Relaxed structures: HfNbO4

In HfNbO4, every Hf atom was replaced by Si, Ti or Zr. Each began in the structure of HfNbO4, and the atoms and the lattice relaxed within its symmetry.

SiNbO4 (I-4m2), relaxed in r2SCAN (VASP):
{"group": "I-4m2", "cell": {"a": 3.661, "c": 9.755}, "sites": [["Nb", "2c", 0, 0.5, 0.25], ["O", "4e", 0, 0, 0.1785], ["O", "4f", 0, 0.5, 0.0298], ["Si", "2a", 0, 0, 0]]}

SiNbO4 (I-4m2), relaxed in PBEsol (VASP):
{"group": "I-4m2", "cell": {"a": 3.66, "c": 9.761}, "sites": [["Nb", "2c", 0, 0.5, 0.25], ["O", "4e", 0, 0, 0.1792], ["O", "4f", 0, 0.5, 0.0312], ["Si", "2a", 0, 0, 0]]}

TiNbO4 (I-4m2), spin-polarized, relaxed in r2SCAN (VASP):
{"group": "I-4m2", "cell": {"a": 3.905, "c": 9.757}, "sites": [["Nb", "2c", 0, 0.5, 0.25], ["O", "4e", 0, 0, 0.208], ["O", "4f", 0, 0.5, 0.044], ["Ti", "2a", 0, 0, 0]]}

ZrNbO4 (I-4m2), relaxed in PBEsol (VASP):
{"group": "I-4m2", "cell": {"a": 3.995, "c": 10.194}, "sites": [["Nb", "2c", 0, 0.5, 0.25], ["O", "4e", 0, 0, 0.2119], ["O", "4f", 0, 0.5, 0.049], ["Zr", "2a", 0, 0, 0]]}

TiNbO4 (I-4m2), held on the lattice of HfNbO4, spin-polarized, relaxed in r2SCAN (VASP):
{"group": "I-4m2", "cell": {"a": 3.969, "c": 10.31}, "sites": [["Nb", "2c", 0, 0.5, 0.25], ["O", "4e", 0, 0, 0.2051], ["O", "4f", 0, 0.5, 0.0538], ["Ti", "2a", 0, 0, 0]]}

TiNbO4 (I-4m2), held on the lattice of HfNbO4, spin-polarized, relaxed in PBEsol (VASP):
{"group": "I-4m2", "cell": {"a": 3.975, "c": 10.145}, "sites": [["Nb", "2c", 0, 0.5, 0.25], ["O", "4e", 0, 0, 0.2048], ["O", "4f", 0, 0.5, 0.0499], ["Ti", "2a", 0, 0, 0]]}
